Relaxed structures: VCrFeGa

In VCrFeGa, one Ga atom in 8 was replaced by Li, Zn or In. All runs used one cell of 32 atoms, in which the atoms and the lattice relaxed.

VCrFeGa (F-43m), spin-polarized, relaxed in r2SCAN (doubtful):
{"group": "F-43m", "cell": {"a": 5.834}, "sites": [["Cr", "4d", 0.25, 0.25, 0.75], ["Fe", "4c", 0.25, 0.25, 0.25], ["Ga", "4b", 0, 0, 0.5], ["V", "4a", 0, 0, 0]]}

VCrFeGa (F-43m), spin-polarized, relaxed in PBEsol (doubtful):
{"group": "F-43m", "cell": {"a": 5.757}, "sites": [["Cr", "4d", 0.25, 0.25, 0.75], ["Fe", "4c", 0.25, 0.25, 0.25], ["Ga", "4b", 0, 0, 0.5], ["V", "4a", 0, 0, 0]]}

Li substituting for Ga in VCrFeGa (F-43m), 1 in 8, spin-polarized, relaxed in PBEsol (doubtful):
{"group": "F-43m", "cell": {"a": 11.504}, "sites": [["Cr", "16e", 0.1246, 0.1246, 0.1246], ["Cr", "16e", 0.1284, 0.1284, 0.6284], ["Fe", "16e", 0.1247, 0.1247, 0.3753], ["Fe", "16e", 0.126, 0.126, 0.874], ["Ga", "4c", 0.25, 0.25, 0.25], ["Ga", "24f", 0, 0, 0.2507], ["Li", "4d", 0.25, 0.25, 0.75], ["V", "4a", 0, 0, 0], ["V", "4b", 0, 0, 0.5], ["V", "24g", 0.0008, 0.25, 0.25]]}

Li substituting for Ga in VCrFeGa (F-43m), 1 in 8, spin-polarized, relaxed in r2SCAN (second run) (doubtful):
{"group": "F-43m", "cell": {"a": 11.857}, "sites": [["Cr", "16e", 0.1245, 0.1245, 0.1245], ["Cr", "16e", 0.1282, 0.1282, 0.6282], ["Fe", "16e", 0.125, 0.125, 0.375], ["Fe", "16e", 0.1262, 0.1262, 0.8738], ["Ga", "4c", 0.25, 0.25, 0.25], ["Ga", "24f", 0, 0, 0.251], ["Li", "4d", 0.25, 0.25, 0.75], ["V", "4a", 0, 0, 0], ["V", "4b", 0, 0, 0.5], ["V", "24g", 0.0019, 0.25, 0.25]]}

Zn substituting for Ga in VCrFeGa (F-43m), 1 in 8, spin-polarized, relaxed in PBEsol (doubtful):
{"group": "F-43m", "cell": {"a": 11.517}, "sites": [["Cr", "16e", 0.125, 0.125, 0.125], ["Cr", "16e", 0.1255, 0.1255, 0.6255], ["Fe", "16e", 0.1244, 0.1244, 0.8756], ["Fe", "16e", 0.1248, 0.1248, 0.3752], ["Ga", "4c", 0.25, 0.25, 0.25], ["Ga", "24f", 0, 0, 0.2502], ["V", "4a", 0, 0, 0], ["V", "4b", 0, 0, 0.5], ["V", "24g", 0.0005, 0.25, 0.75], ["Zn", "4d", 0.25, 0.25, 0.75]]}

Zn substituting for Ga in VCrFeGa (F-43m), 1 in 8, spin-polarized, relaxed in r2SCAN (second run) (doubtful):
{"group": "F-43m", "cell": {"a": 11.874}, "sites": [["Cr", "16e", 0.1247, 0.1247, 0.1247], ["Cr", "16e", 0.1258, 0.1258, 0.6258], ["Fe", "16e", 0.125, 0.125, 0.875], ["Fe", "16e", 0.1251, 0.1251, 0.3749], ["Ga", "4c", 0.25, 0.25, 0.25], ["Ga", "24f", 0, 0, 0.2504], ["V", "4a", 0, 0, 0], ["V", "4b", 0, 0, 0.5], ["V", "24g", 0.0003, 0.25, 0.25], ["Zn", "4d", 0.25, 0.25, 0.75]]}

In substituting for Ga in VCrFeGa (F-43m), 1 in 8, spin-polarized, relaxed in PBEsol (doubtful):
{"group": "F-43m", "cell": {"a": 11.579}, "sites": [["Cr", "16e", 0.1216, 0.1216, 0.6216], ["Cr", "16e", 0.1252, 0.1252, 0.1252], ["Fe", "16e", 0.1211, 0.1211, 0.8789], ["Fe", "16e", 0.1251, 0.1251, 0.3749], ["Ga", "4c", 0.25, 0.25, 0.25], ["Ga", "24f", 0, 0, 0.2496], ["In", "4d", 0.25, 0.25, 0.75], ["V", "4a", 0, 0, 0], ["V", "4b", 0, 0, 0.5], ["V", "24g", 0.0023, 0.25, 0.25]]}

In substituting for Ga in VCrFeGa (F-43m), 1 in 8, spin-polarized, relaxed in r2SCAN (second run) (doubtful):
{"group": "F-43m", "cell": {"a": 11.968}, "sites": [["Cr", "16e", 0.1212, 0.1212, 0.6212], ["Cr", "16e", 0.1254, 0.1254, 0.1254], ["Fe", "16e", 0.1219, 0.1219, 0.8781], ["Fe", "16e", 0.1253, 0.1253, 0.3747], ["Ga", "4c", 0.25, 0.25, 0.25], ["Ga", "24f", 0, 0, 0.2491], ["In", "4d", 0.25, 0.25, 0.75], ["V", "4a", 0, 0, 0], ["V", "4b", 0, 0, 0.5], ["V", "24g", 0.0016, 0.25, 0.25]]}
